Relaxed structures from a DFT study of C on N's site in Si3N4 (P31c)

They can include metastable forms and reference structures, such as a clean host or a free molecule. Learned potentials proposed many of the starting structures, and made any amorphous part.

A periodic cell (CN47Si36, charge -1), relaxed in r2SCAN:
84
Lattice="3.8763 -6.7139 5.6197 -7.7525 0 5.6197 -3.8763 -6.7139 -5.6197" pbc="T T T"
N -3.845 -6.739 -3.978
N -2.676 -8.858 -2.607
N -6.336 -6.708 -2.584
N -2.579 -4.636 -2.591
N -1.696 -11.103 -1.319
N -5.031 -9.335 -1.28
N -8.789 -6.443 -1.284
N -1.018 -6.412 -1.271
N -1.158 -2.619 -1.276
Si -3.564 -8.399 -1.185
N -3.882 -6.697 -1.174
Si -5.513 -6.12 -1.17
Si -2.548 -5.593 -1.165
N -5.618 -4.396 -1.232
Si -1.36 -9.993 0.001
Si -6.17 -9.604 0.003
Si -7.967 -7.273 -0.004
Si -0.22 -7.292 -0.007
Si -5.243 -3.27 0.007
Si -2.308 -2.881 0.001
N -2.627 -8.785 0.183
N -6.325 -6.748 0.216
N -2.662 -4.573 0.222
C -1.169 -10.825 1.531
N -5.571 -9.028 1.541
N -8.761 -7.039 1.534
N -1.022 -7.035 1.532
N -5.026 -4.08 1.543
N -1.693 -2.3 1.532
Si 0.318 -11.725 1.639
Si -2.559 -7.852 1.639
Si -10.299 -7.847 1.635
Si -5.502 -7.292 1.645
N -3.873 -6.709 1.646
Si -3.56 -5.011 1.642
Si -1.613 -0.548 1.64
N -7.739 -4.472 2.492
N -0.012 -4.479 2.474
N -3.91 -11.19 2.553
Si -4.096 -12.878 2.816
Si -2.31 -10.532 2.814
Si -5.239 -10.148 2.833
Si -7.978 -6.159 2.811
Si -0.221 -6.167 2.802
Si -6.176 -3.818 2.81
Si 1.563 -3.827 2.789
Si -9.101 -3.447 2.81
Si -1.352 -3.433 2.802
N -6.525 -11.308 3.038
N -2.719 -8.837 3.036
N -6.328 -6.684 3.026
N 1.422 -6.689 3.03
N -2.63 -4.595 3.03
N -6.546 -2.131 3.028
N -1.026 -6.404 4.34
N -5.565 -4.399 4.339
N -5.056 -9.311 4.355
Si -6.427 -12.306 4.46
Si -3.583 -8.406 4.459
N -3.881 -6.7 4.468
Si -5.512 -6.133 4.457
Si 2.246 -6.109 4.457
Si -2.558 -5.588 4.453
Si -7.442 -1.694 4.453
N -7.747 -8.956 5.245
N -0.01 -8.956 5.307
N -3.866 -2.246 5.298
Si -6.198 -9.617 5.627
Si -0.221 -7.267 5.617
Si -5.219 -3.273 5.608
N -6.466 -11.312 5.846
N -2.638 -8.815 5.843
N 1.422 -6.75 5.825
N -6.334 -6.733 5.842
N -2.662 -4.578 5.843
N -6.495 -2.119 5.825
N -1.028 -7.015 7.15
N -5.038 -4.095 7.135
N -5.571 -9.028 7.157
Si -2.56 -7.827 7.265
Si -5.512 -7.296 7.266
N -3.88 -6.71 7.271
Si -3.566 -5.008 7.267
N -3.878 -6.708 10.077

A periodic cell (CN47Si36, charge +1), relaxed in r2SCAN:
84
Lattice="3.8763 -6.7139 5.6197 -7.7525 0 5.6197 -3.8763 -6.7139 -5.6197" pbc="T T T"
N -3.859 -6.763 -3.975
N -2.669 -8.861 -2.594
N -6.311 -6.646 -2.604
N -2.611 -4.604 -2.593
N -1.703 -11.126 -1.317
N -5.044 -9.332 -1.285
N -8.777 -6.428 -1.284
N -1.027 -6.421 -1.272
N -1.161 -2.619 -1.269
Si -3.584 -8.403 -1.19
N -3.884 -6.699 -1.179
Si -2.555 -5.594 -1.155
N -5.604 -4.389 -1.217
Si -5.51 -6.118 -1.149
Si -1.408 -9.969 -0.085
Si -6.181 -9.609 -0.003
Si -7.971 -7.278 0
Si -0.225 -7.252 0.023
Si -5.23 -3.256 0.031
Si -2.309 -2.892 0.003
N -2.647 -8.793 0.189
N -6.332 -6.744 0.217
N -2.674 -4.578 0.221
C -1.2 -10.87 1.517
N -5.57 -9.028 1.531
N -8.773 -7.034 1.535
N -1.039 -7.026 1.543
N -1.707 -2.317 1.539
Si 0.4 -11.81 1.63
Si -10.288 -7.871 1.635
Si -2.576 -7.831 1.634
Si -5.512 -7.294 1.644
N -3.887 -6.709 1.642
N -5.03 -4.08 1.552
Si -1.625 -0.592 1.645
Si -3.569 -5.008 1.65
N -3.91 -11.193 2.523
N -7.748 -4.486 2.506
N -0.018 -4.483 2.481
Si -4.104 -12.893 2.812
Si -5.26 -10.138 2.816
Si -7.968 -6.174 2.813
Si -0.231 -6.167 2.815
Si -6.179 -3.824 2.82
Si 1.55 -3.835 2.778
Si -9.082 -3.437 2.818
Si -1.364 -3.448 2.81
Si -2.369 -10.53 2.901
N -6.525 -11.306 3.04
N -2.685 -8.834 3.031
N -6.331 -6.705 3.034
N 1.412 -6.703 3.028
N -2.639 -4.604 3.035
N -6.551 -2.138 3.032
N -5.044 -9.324 4.345
N -5.569 -4.409 4.344
Si -6.424 -12.318 4.447
N -1.027 -6.399 4.352
Si 2.248 -6.144 4.437
Si -3.568 -8.399 4.468
N -3.881 -6.707 4.467
Si -5.511 -6.137 4.456
Si -2.562 -5.589 4.46
Si -7.438 -1.708 4.458
N 0.001 -8.944 5.311
N -3.874 -2.247 5.301
N -7.752 -8.975 5.38
Si -6.15 -9.627 5.643
Si -0.22 -7.257 5.622
Si -5.221 -3.285 5.609
N -6.475 -11.318 5.842
N -2.635 -8.815 5.847
N -6.332 -6.744 5.842
N 1.431 -6.713 5.847
N -2.662 -4.582 5.849
N -6.499 -2.13 5.832
N -5.039 -4.098 7.144
N -5.553 -9.031 7.163
N -1.025 -7.022 7.157
Si -2.564 -7.833 7.273
Si -5.507 -7.296 7.267
N -3.879 -6.712 7.28
Si -3.57 -5.013 7.264
N -3.872 -6.716 10.087

A periodic cell (CN47Si36, atomic moments summing to 0.5 μB), relaxed in r2SCAN:
84
Lattice="3.8763 -6.7139 5.6197 -7.7525 0 5.6197 -3.8763 -6.7139 -5.6197" pbc="T T T"
N -3.854 -6.751 -3.982
N -2.67 -8.86 -2.599
N -6.321 -6.674 -2.595
N -2.601 -4.609 -2.593
N -1.698 -11.114 -1.315
N -5.038 -9.33 -1.285
N -8.783 -6.435 -1.287
N -1.025 -6.414 -1.276
N -1.16 -2.616 -1.276
Si -3.574 -8.396 -1.189
N -3.883 -6.694 -1.179
Si -5.511 -6.119 -1.159
Si -2.552 -5.59 -1.163
N -5.61 -4.39 -1.224
Si -1.378 -9.969 -0.054
Si -6.175 -9.603 -0.001
Si -7.97 -7.273 -0.004
Si -0.221 -7.269 0.004
Si -5.233 -3.259 0.019
Si -2.307 -2.887 -0.001
N -2.635 -8.787 0.184
N -6.33 -6.744 0.217
N -2.669 -4.574 0.22
C -1.183 -10.851 1.521
N -5.566 -9.026 1.533
N -8.771 -7.03 1.532
N -1.029 -7.031 1.535
N -5.027 -4.079 1.546
N -1.697 -2.31 1.532
Si 0.371 -11.776 1.63
Si -10.294 -7.86 1.635
Si -2.568 -7.838 1.635
Si -5.507 -7.292 1.644
N -3.88 -6.708 1.644
Si -3.563 -5.009 1.646
Si -1.62 -0.575 1.643
N -3.908 -11.192 2.527
N -7.744 -4.477 2.496
N -0.013 -4.48 2.476
Si -4.097 -12.884 2.812
Si -5.247 -10.144 2.82
Si -7.973 -6.164 2.81
Si -0.225 -6.166 2.806
Si -6.178 -3.82 2.813
Si 1.557 -3.832 2.783
Si -9.09 -3.438 2.811
Si -1.356 -3.439 2.805
Si -2.347 -10.533 2.863
N -6.524 -11.304 3.037
N -2.691 -8.836 3.033
N -6.331 -6.694 3.03
N 1.418 -6.695 3.028
N -2.631 -4.599 3.031
N -6.55 -2.134 3.027
N -5.045 -9.316 4.345
N -1.026 -6.402 4.342
N -5.564 -4.402 4.339
Si -6.424 -12.311 4.45
Si 2.248 -6.129 4.445
Si -3.572 -8.401 4.461
N -3.88 -6.703 4.465
Si -5.511 -6.133 4.454
Si -2.559 -5.587 4.456
Si -7.439 -1.698 4.454
N -7.744 -8.959 5.307
N -0.001 -8.946 5.306
N -3.87 -2.244 5.3
Si -6.171 -9.618 5.628
Si -0.219 -7.258 5.619
Si -5.219 -3.278 5.608
N -6.467 -11.312 5.842
N -2.634 -8.813 5.843
N -6.333 -6.734 5.84
N 1.427 -6.723 5.84
N -2.662 -4.575 5.843
N -6.497 -2.124 5.828
N -5.039 -4.097 7.138
N -5.563 -9.026 7.156
N -1.025 -7.016 7.151
Si -2.56 -7.827 7.267
Si -5.508 -7.292 7.263
N -3.878 -6.709 7.272
Si -3.565 -5.009 7.264
N -3.875 -6.71 10.079

A periodic cell (CN47Si36, charge -1), relaxed in r2SCAN:
84
Lattice="3.8763 -6.7139 5.6197 -7.7525 0 5.6197 -3.8763 -6.7139 -5.6197" pbc="T T T"
N -3.87 -6.726 -3.99
N -2.696 -8.855 -2.619
N -6.336 -6.688 -2.603
N -2.612 -4.608 -2.59
N -1.63 -11.137 -1.303
N -5.089 -9.293 -1.314
N -8.774 -6.409 -1.284
N -1.026 -6.412 -1.275
N -5.585 -4.387 -1.281
N -1.158 -2.624 -1.279
Si -3.572 -8.411 -1.16
N -3.897 -6.691 -1.199
Si -5.513 -6.121 -1.179
Si -2.563 -5.607 -1.165
Si -1.361 -10.001 0.008
Si -6.181 -9.595 -0.011
Si -7.972 -7.264 -0.002
Si -0.279 -7.32 0.016
Si -5.235 -3.269 -0.005
Si -2.31 -2.893 -0.007
C -2.657 -8.853 0.24
N -6.332 -6.731 0.212
N -2.674 -4.578 0.215
N -1.131 -10.845 1.544
N -5.599 -9.023 1.539
N -8.781 -7.025 1.53
N -5.034 -4.082 1.531
N -1.692 -2.315 1.519
Si 0.332 -11.743 1.646
Si -10.313 -7.849 1.635
Si -5.503 -7.288 1.639
N -1.023 -6.995 1.565
Si -3.567 -5.011 1.645
Si -1.627 -0.579 1.639
Si -2.562 -7.835 1.65
N -3.889 -6.693 1.681
N -3.87 -11.176 2.491
N -7.746 -4.484 2.495
N 0.003 -4.469 2.523
Si -4.094 -12.861 2.804
Si -2.294 -10.507 2.786
Si -5.223 -10.147 2.805
Si -7.978 -6.173 2.817
Si -0.213 -6.155 2.822
Si -6.178 -3.83 2.808
Si 1.578 -3.817 2.824
Si -9.094 -3.448 2.81
Si -1.355 -3.432 2.809
N -6.495 -11.32 3.025
N -6.336 -6.696 3.026
N 1.423 -6.706 3.032
N -2.631 -4.598 3.026
N -6.542 -2.142 3.03
N -2.635 -8.828 3.077
N -5.02 -9.342 4.344
N -5.569 -4.41 4.343
N -1.027 -6.395 4.356
Si 2.26 -6.14 4.442
Si -6.429 -12.309 4.453
Si -3.555 -8.413 4.467
N -3.884 -6.713 4.475
Si -5.524 -6.151 4.462
Si -2.566 -5.588 4.452
Si -7.436 -1.709 4.452
N -7.723 -8.989 5.312
N -0.004 -8.948 5.303
N -3.885 -2.238 5.304
Si -6.161 -9.619 5.624
Si -0.22 -7.259 5.621
Si -5.226 -3.28 5.617
N -6.509 -11.311 5.848
N -6.357 -6.758 5.836
N 1.427 -6.739 5.829
N -2.675 -4.571 5.836
N -6.503 -2.123 5.827
N -2.634 -8.826 5.859
N -5.039 -4.095 7.15
N -5.545 -9.035 7.155
N -1.028 -7.013 7.154
Si -2.561 -7.831 7.272
Si -5.518 -7.297 7.254
N -3.882 -6.711 7.272
Si -3.565 -5.008 7.264
N -3.864 -6.725 10.074

A periodic cell (CN47Si36, charge +1), relaxed in r2SCAN:
84
Lattice="3.8763 -6.7139 5.6197 -7.7525 0 5.6197 -3.8763 -6.7139 -5.6197" pbc="T T T"
N -3.874 -6.725 -3.975
N -2.662 -8.847 -2.61
N -6.329 -6.681 -2.6
N -2.62 -4.6 -2.597
N -1.653 -11.145 -1.308
N -5.066 -9.322 -1.304
N -8.772 -6.39 -1.283
N -1.033 -6.412 -1.274
N -5.578 -4.387 -1.272
N -1.162 -2.618 -1.283
Si -3.618 -8.395 -1.243
N -3.884 -6.688 -1.193
Si -5.525 -6.113 -1.172
Si -2.555 -5.576 -1.169
Si -1.298 -10.067 -0.01
Si -6.195 -9.597 -0.01
Si -7.972 -7.255 -0.009
Si -0.208 -7.25 0.001
Si -5.231 -3.262 0
Si -2.311 -2.883 -0.01
C -2.639 -8.842 0.213
N -6.327 -6.73 0.213
N -2.676 -4.572 0.214
N -1.146 -10.836 1.546
N -5.541 -9.023 1.511
N -8.78 -7.012 1.525
N -1.018 -6.998 1.531
N -5.038 -4.077 1.531
N -1.696 -2.313 1.525
Si 0.328 -11.738 1.647
Si -10.302 -7.835 1.621
Si -5.511 -7.286 1.639
Si -3.573 -4.989 1.642
Si -1.637 -0.58 1.635
Si -2.546 -7.783 1.706
N -3.888 -6.689 1.669
N -3.871 -11.175 2.479
N -7.751 -4.477 2.502
N 0.007 -4.468 2.503
Si -4.096 -12.87 2.8
Si -2.296 -10.537 2.809
Si -5.232 -10.151 2.799
Si -7.975 -6.164 2.806
Si -0.211 -6.151 2.816
Si -6.18 -3.818 2.807
Si 1.585 -3.829 2.801
Si -9.099 -3.436 2.805
Si -1.359 -3.448 2.788
N -6.505 -11.31 3.018
N -2.665 -8.846 3.045
N -6.336 -6.7 3.027
N 1.421 -6.705 3.019
N -2.631 -4.601 3.022
N -6.544 -2.133 3.026
N -5.044 -9.335 4.337
N -1.024 -6.397 4.341
N -5.563 -4.399 4.335
Si -6.432 -12.302 4.442
Si 2.252 -6.157 4.438
Si -5.509 -6.129 4.444
Si -7.439 -1.71 4.448
Si -3.575 -8.415 4.468
N -3.875 -6.711 4.458
Si -2.556 -5.586 4.451
N -7.763 -8.941 5.3
N -0.006 -8.945 5.299
N -3.882 -2.228 5.304
Si -6.181 -9.605 5.622
Si -0.22 -7.259 5.614
Si -5.225 -3.274 5.61
N -6.559 -11.29 5.828
N -2.637 -8.823 5.842
N -6.321 -6.735 5.832
N 1.426 -6.736 5.828
N -2.668 -4.57 5.831
N -6.507 -2.119 5.832
N -5.562 -9.03 7.145
N -1.026 -7.013 7.146
N -5.03 -4.087 7.143
Si -2.555 -7.83 7.265
Si -5.503 -7.296 7.256
N -3.875 -6.711 7.266
Si -3.562 -5.008 7.255
N -3.867 -6.721 10.077

A periodic cell (CN47Si36, atomic moments summing to 0.5 μB), relaxed in r2SCAN:
84
Lattice="3.8763 -6.7139 5.6197 -7.7525 0 5.6197 -3.8763 -6.7139 -5.6197" pbc="T T T"
N -3.872 -6.729 -3.982
N -2.675 -8.854 -2.613
N -6.332 -6.686 -2.597
N -2.618 -4.605 -2.59
N -1.643 -11.147 -1.303
N -5.071 -9.316 -1.304
N -8.775 -6.401 -1.281
N -1.037 -6.423 -1.27
N -5.579 -4.391 -1.27
N -1.162 -2.621 -1.279
Si -3.6 -8.399 -1.214
N -3.89 -6.691 -1.19
Si -5.516 -6.122 -1.17
Si -2.563 -5.591 -1.163
Si -1.323 -10.048 0.003
Si -6.185 -9.598 -0.006
Si -7.973 -7.261 -0.003
Si -0.225 -7.271 0.011
Si -5.233 -3.267 0.003
Si -2.31 -2.888 -0.005
C -2.661 -8.863 0.235
N -6.33 -6.733 0.217
N -2.674 -4.574 0.219
N -5.553 -9.024 1.524
N -8.783 -7.02 1.529
N -1.027 -7 1.541
N -5.038 -4.085 1.533
N -1.692 -2.316 1.525
N -1.144 -10.848 1.55
Si -10.309 -7.845 1.627
Si -5.506 -7.285 1.643
Si -3.57 -5.001 1.647
Si -1.631 -0.58 1.64
Si 0.329 -11.747 1.651
Si -2.561 -7.807 1.696
N -3.888 -6.689 1.68
N -3.869 -11.178 2.488
N -7.751 -4.484 2.504
N 0.006 -4.473 2.511
Si -4.095 -12.867 2.805
Si -2.295 -10.528 2.81
Si -5.224 -10.151 2.808
Si -7.98 -6.172 2.815
Si -0.215 -6.158 2.818
Si -6.181 -3.827 2.811
Si 1.582 -3.827 2.813
Si -9.098 -3.444 2.81
Si -1.356 -3.445 2.798
N -6.5 -11.313 3.024
N -6.339 -6.702 3.032
N 1.419 -6.71 3.026
N -2.63 -4.6 3.028
N -6.544 -2.141 3.029
N -2.656 -8.844 3.066
N -5.038 -9.336 4.345
N -1.029 -6.404 4.346
N -5.562 -4.406 4.34
Si -6.434 -12.308 4.448
Si 2.256 -6.157 4.441
Si -3.568 -8.417 4.475
N -3.877 -6.715 4.47
Si -5.509 -6.141 4.452
Si -2.562 -5.59 4.454
Si -7.437 -1.711 4.451
N -7.755 -8.958 5.315
N -0.006 -8.949 5.303
N -3.88 -2.235 5.308
Si -6.18 -9.609 5.625
Si -0.221 -7.262 5.619
Si -5.224 -3.279 5.615
N -6.546 -11.297 5.837
N -6.332 -6.742 5.838
N 1.425 -6.74 5.831
N -2.668 -4.572 5.837
N -6.504 -2.125 5.83
N -2.635 -8.828 5.855
N -5.034 -4.096 7.147
N -5.556 -9.033 7.15
N -1.027 -7.014 7.152
Si -2.557 -7.833 7.272
Si -5.505 -7.298 7.26
N -3.876 -6.713 7.272
Si -3.562 -5.011 7.262
N -3.866 -6.726 10.075

A periodic cell (CN47Si36, charge -1), relaxed in r2SCAN:
84
Lattice="3.8763 -6.7139 5.6197 -7.7525 0 5.6197 -3.8763 -6.7139 -5.6197" pbc="T T T"
C -3.876 -6.715 -3.961
N -2.615 -8.878 -2.578
N -6.379 -6.724 -2.578
N -2.631 -4.541 -2.579
N -1.677 -11.127 -1.264
N -5.02 -9.339 -1.287
N -8.794 -6.412 -1.264
N -1.03 -6.394 -1.288
N -5.575 -4.411 -1.287
N -1.152 -2.605 -1.264
Si -3.546 -8.409 -1.194
Si -5.507 -6.152 -1.194
Si -2.572 -5.581 -1.195
N -3.875 -6.714 -1.124
Si -1.345 -9.972 -0.005
Si -6.163 -9.605 -0.01
Si -7.961 -7.276 -0.004
Si -0.227 -7.25 -0.01
Si -5.234 -3.287 -0.01
Si -2.318 -2.895 -0.005
N -2.63 -8.818 0.207
N -6.318 -6.74 0.208
N -2.676 -4.585 0.208
N -1.149 -10.737 1.537
N -5.56 -9.029 1.528
N -8.721 -7.065 1.539
N -1.028 -7.016 1.529
N -5.036 -4.097 1.528
N -1.755 -2.342 1.538
Si 0.308 -11.718 1.649
Si -10.299 -7.835 1.65
Si -2.56 -7.837 1.636
Si -5.504 -7.291 1.636
Si -3.56 -5.015 1.636
Si -1.634 -0.59 1.65
N -3.875 -6.715 1.661
N -3.879 -11.192 2.499
N -7.75 -4.471 2.499
N 0.005 -4.479 2.499
Si -4.117 -12.883 2.819
Si -2.302 -10.533 2.799
Si -5.225 -10.154 2.81
Si -7.968 -6.166 2.799
Si -0.221 -6.164 2.81
Si -6.178 -3.825 2.81
Si 1.588 -3.84 2.819
Si -9.096 -3.421 2.82
Si -1.354 -3.444 2.799
N -6.499 -11.316 3.03
N -2.677 -8.847 3.026
N -6.321 -6.685 3.025
N 1.423 -6.687 3.031
N -2.627 -4.611 3.025
N -6.548 -2.14 3.031
N -5.039 -9.316 4.334
N -1.039 -6.422 4.334
N -5.546 -4.404 4.334
Si -3.563 -8.413 4.45
Si -5.502 -6.135 4.45
Si -2.559 -5.596 4.449
Si -6.445 -12.298 4.477
N -3.875 -6.714 4.463
Si 2.246 -6.149 4.477
Si -7.425 -1.695 4.477
N -0.017 -8.962 5.288
N -7.75 -8.931 5.288
N -3.857 -2.25 5.288
Si -6.18 -9.583 5.617
Si -0.237 -7.277 5.617
Si -5.206 -3.284 5.618
N -6.535 -11.252 5.834
N -2.636 -8.838 5.836
N -6.334 -6.724 5.836
N 1.386 -6.748 5.835
N -2.654 -4.58 5.836
N -6.475 -2.141 5.835
N -5.554 -9.011 7.15
N -1.046 -7.022 7.15
N -5.023 -4.111 7.15
Si -2.569 -7.845 7.264
Si -5.508 -7.28 7.263
N -3.876 -6.715 7.252
Si -3.548 -5.018 7.263
N -3.875 -6.714 10.032

A periodic cell (CN47Si36, charge +1), relaxed in r2SCAN:
84
Lattice="3.8763 -6.7139 5.6197 -7.7525 0 5.6197 -3.8763 -6.7139 -5.6197" pbc="T T T"
C -3.872 -6.711 -3.386
N -2.56 -8.935 -2.57
N -6.452 -6.733 -2.571
N -2.602 -4.465 -2.572
N -3.871 -6.711 -1.736
N -1.682 -11.14 -1.256
N -5.029 -9.35 -1.307
N -8.801 -6.39 -1.255
N -1.006 -6.391 -1.306
N -5.578 -4.388 -1.307
N -1.132 -2.599 -1.256
Si -3.539 -8.494 -1.247
Si -5.582 -6.106 -1.247
Si -2.493 -5.531 -1.247
Si -1.346 -9.962 -0.029
Si -6.171 -9.615 -0.01
Si -7.949 -7.272 -0.028
Si -0.206 -7.249 -0.009
Si -5.238 -3.267 -0.009
Si -2.319 -2.898 -0.028
N -2.636 -8.778 0.172
N -6.279 -6.745 0.172
N -2.699 -4.607 0.172
N -1.182 -10.737 1.528
N -5.572 -9.029 1.525
N -8.704 -7.028 1.528
N -1.013 -7.027 1.526
N -3.871 -6.71 1.51
N -5.026 -4.076 1.528
N -1.731 -2.367 1.528
Si -2.551 -7.823 1.617
Si -5.495 -7.299 1.616
Si -3.569 -5.01 1.617
Si 0.298 -11.618 1.718
Si -10.206 -7.87 1.72
Si -1.708 -0.646 1.72
N -3.902 -11.179 2.49
N -7.726 -4.451 2.491
N 0.012 -4.503 2.491
Si -4.174 -12.858 2.808
Si -2.342 -10.504 2.787
Si -5.249 -10.145 2.817
Si -0.209 -6.186 2.818
Si -7.922 -6.139 2.787
Si 1.603 -3.9 2.808
Si -6.158 -3.801 2.818
Si -1.351 -3.489 2.786
Si -9.044 -3.376 2.808
N -2.698 -8.823 3.008
N -6.288 -6.671 3.007
N -2.628 -4.639 3.008
N -6.514 -11.322 3.052
N 1.443 -6.695 3.052
N -6.543 -2.117 3.052
N -5.045 -9.332 4.345
N -1.014 -6.413 4.348
N -5.555 -4.386 4.347
N -3.871 -6.711 4.44
Si -6.444 -12.287 4.503
Si -3.576 -8.412 4.451
Si 2.244 -6.151 4.503
Si -5.493 -6.118 4.45
Si -2.547 -5.604 4.451
Si -7.415 -1.696 4.503
N -0.009 -8.952 5.291
N -7.745 -8.935 5.292
N -3.862 -2.244 5.291
Si -6.178 -9.589 5.631
Si -0.225 -7.269 5.633
Si -5.21 -3.275 5.632
N -2.645 -8.833 5.836
N -6.322 -6.713 5.836
N -2.647 -4.587 5.836
N -6.561 -11.278 5.885
N 1.429 -6.756 5.884
N -6.482 -2.099 5.885
N -5.542 -8.997 7.143
N -1.058 -7.015 7.144
N -5.013 -4.12 7.145
Si -2.573 -7.843 7.266
Si -5.502 -7.271 7.266
N -3.872 -6.711 7.297
Si -3.54 -5.02 7.265
N -3.871 -6.711 10.238

A periodic cell (CN47Si36, atomic moments summing to 0.6 μB), relaxed in r2SCAN:
84
Lattice="3.8763 -6.7139 5.6197 -7.7525 0 5.6197 -3.8763 -6.7139 -5.6197" pbc="T T T"
C -3.875 -6.715 -3.955
N -2.619 -8.882 -2.58
N -6.379 -6.718 -2.58
N -2.626 -4.543 -2.58
N -1.68 -11.123 -1.265
N -5.026 -9.343 -1.291
N -3.875 -6.714 -1.256
N -8.79 -6.411 -1.265
N -1.023 -6.397 -1.291
N -5.576 -4.403 -1.291
N -1.154 -2.609 -1.265
Si -3.553 -8.426 -1.197
Si -5.518 -6.137 -1.197
Si -2.553 -5.58 -1.197
Si -1.349 -9.961 -0.014
Si -6.165 -9.612 -0.008
Si -7.949 -7.278 -0.014
Si -0.22 -7.249 -0.008
Si -5.239 -3.282 -0.008
Si -2.326 -2.904 -0.014
N -2.634 -8.807 0.202
N -6.307 -6.743 0.202
N -2.683 -4.593 0.202
N -1.159 -10.732 1.533
N -5.564 -9.031 1.528
N -8.713 -7.057 1.533
N -1.023 -7.019 1.528
N -5.037 -4.093 1.528
N -1.753 -2.353 1.533
Si -2.557 -7.833 1.635
Si -5.502 -7.297 1.635
N -3.875 -6.714 1.618
Si -3.566 -5.014 1.635
Si 0.311 -11.656 1.653
Si -10.247 -7.868 1.652
Si -1.688 -0.619 1.652
N -3.882 -11.188 2.494
N -7.746 -4.471 2.494
N 0.003 -4.484 2.494
Si -4.125 -12.873 2.812
Si -2.313 -10.522 2.8
Si -5.229 -10.152 2.811
Si -7.953 -6.163 2.8
Si -0.22 -6.169 2.811
Si 1.584 -3.852 2.813
Si -6.175 -3.822 2.811
Si -1.358 -3.458 2.801
Si -9.083 -3.418 2.813
N -6.501 -11.321 3.04
N -2.681 -8.84 3.024
N -6.312 -6.686 3.024
N 1.428 -6.685 3.04
N -2.631 -4.617 3.025
N -6.551 -2.136 3.04
N -5.039 -9.319 4.334
N -1.037 -6.42 4.334
N -5.549 -4.404 4.334
Si -6.431 -12.292 4.484
Si -3.565 -8.412 4.452
N -3.875 -6.714 4.466
Si -5.5 -6.134 4.452
Si 2.234 -6.139 4.484
Si -2.559 -5.597 4.452
Si -7.427 -1.712 4.484
N -0.018 -8.962 5.285
N -7.749 -8.931 5.285
N -3.857 -2.251 5.285
Si -6.178 -9.573 5.616
Si -0.248 -7.279 5.615
Si -5.199 -3.291 5.615
N -6.533 -11.252 5.843
N -2.639 -8.834 5.84
N -6.328 -6.724 5.839
N 1.384 -6.748 5.842
N -2.657 -4.585 5.84
N -6.475 -2.143 5.842
N -5.557 -9.01 7.151
N -1.046 -7.023 7.151
N -5.022 -4.11 7.151
Si -2.568 -7.846 7.269
Si -5.508 -7.28 7.269
N -3.875 -6.714 7.298
Si -3.548 -5.017 7.269
N -3.875 -6.714 10.163
